Relaxed structures: InGaN2

In InGaN2, one N atom in 18 (site 2 of 6) was replaced by C, O or P. All runs used one cell of 36 atoms, in which the atoms and the lattice relaxed.

C substituting for N (site 2 of 6) in InGaN2 (P3m1), 1 in 18, spin-polarized, relaxed in PBE (VASP):
{"group": "P31m", "cell": {"a": 5.882, "c": 16.786}, "sites": [["C", "1a", 0, 0, 0.1076], ["Ga", "1a", 0, 0, 0.9906], ["Ga", "2b", "1/3", "2/3", 0.9911], ["Ga", "3c", 0, 0.3326, 0.5059], ["Ga", "3c", 0, 0.3346, 0.8375], ["In", "1a", 0, 0, 0.3378], ["In", "1a", 0, 0, 0.6714], ["In", "2b", "1/3", "2/3", 0.34], ["In", "2b", "1/3", "2/3", 0.6705], ["In", "3c", 0, 0.3325, 0.16], ["N", "1a", 0, 0, 0.4693], ["N", "1a", 0, 0, 0.8023], ["N", "2b", "1/3", "2/3", 0.1088], ["N", "2b", "1/3", "2/3", 0.4706], ["N", "2b", "1/3", "2/3", 0.8012], ["N", "3c", 0, 0.3326, 0.6217], ["N", "3c", 0, 0.336, 0.2893], ["N", "3c", 0, 0.3363, 0.9545]]}

O substituting for N (site 2 of 6) in InGaN2 (P3m1), 1 in 18, relaxed in PBE (VASP):
{"group": "P31m", "cell": {"a": 5.882, "c": 16.779}, "sites": [["Ga", "1a", 0, 0, 0.9853], ["Ga", "2b", "1/3", "2/3", 0.9908], ["Ga", "3c", 0, 0.3334, 0.5061], ["Ga", "3c", 0, 0.3341, 0.8372], ["In", "1a", 0, 0, 0.3399], ["In", "1a", 0, 0, 0.6712], ["In", "2b", "1/3", "2/3", 0.3393], ["In", "2b", "1/3", "2/3", 0.671], ["In", "3c", 0, 0.3403, 0.1602], ["N", "1a", 0, 0, 0.4705], ["N", "1a", 0, 0, 0.8035], ["N", "2b", "1/3", "2/3", 0.1075], ["N", "2b", "1/3", "2/3", 0.4703], ["N", "2b", "1/3", "2/3", 0.8032], ["N", "3c", 0, 0.3317, 0.2878], ["N", "3c", 0, 0.3325, 0.9563], ["N", "3c", 0, 0.3333, 0.6224], ["O", "1a", 0, 0, 0.1053]]}

P substituting for N (site 2 of 6) in InGaN2 (P3m1), 1 in 18, relaxed in PBE (VASP):
{"group": "P31m", "cell": {"a": 5.942, "c": 16.906}, "sites": [["Ga", "1a", 0, 0, 0.9754], ["Ga", "2b", "1/3", "2/3", 0.9899], ["Ga", "3c", 0, 0.3299, 0.507], ["Ga", "3c", 0, 0.3394, 0.8343], ["In", "1a", 0, 0, 0.3354], ["In", "1a", 0, 0, 0.6719], ["In", "2b", "1/3", "2/3", 0.3453], ["In", "2b", "1/3", "2/3", 0.6681], ["In", "3c", 0, 0.3729, 0.1657], ["N", "1a", 0, 0, 0.4683], ["N", "1a", 0, 0, 0.8024], ["N", "2b", "1/3", "2/3", 0.1067], ["N", "2b", "1/3", "2/3", 0.4741], ["N", "2b", "1/3", "2/3", 0.7983], ["N", "3c", 0, 0.3305, 0.6222], ["N", "3c", 0, 0.3392, 0.9507], ["N", "3c", 0, 0.3424, 0.2938], ["P", "1a", 0, 0, 0.1108]]}
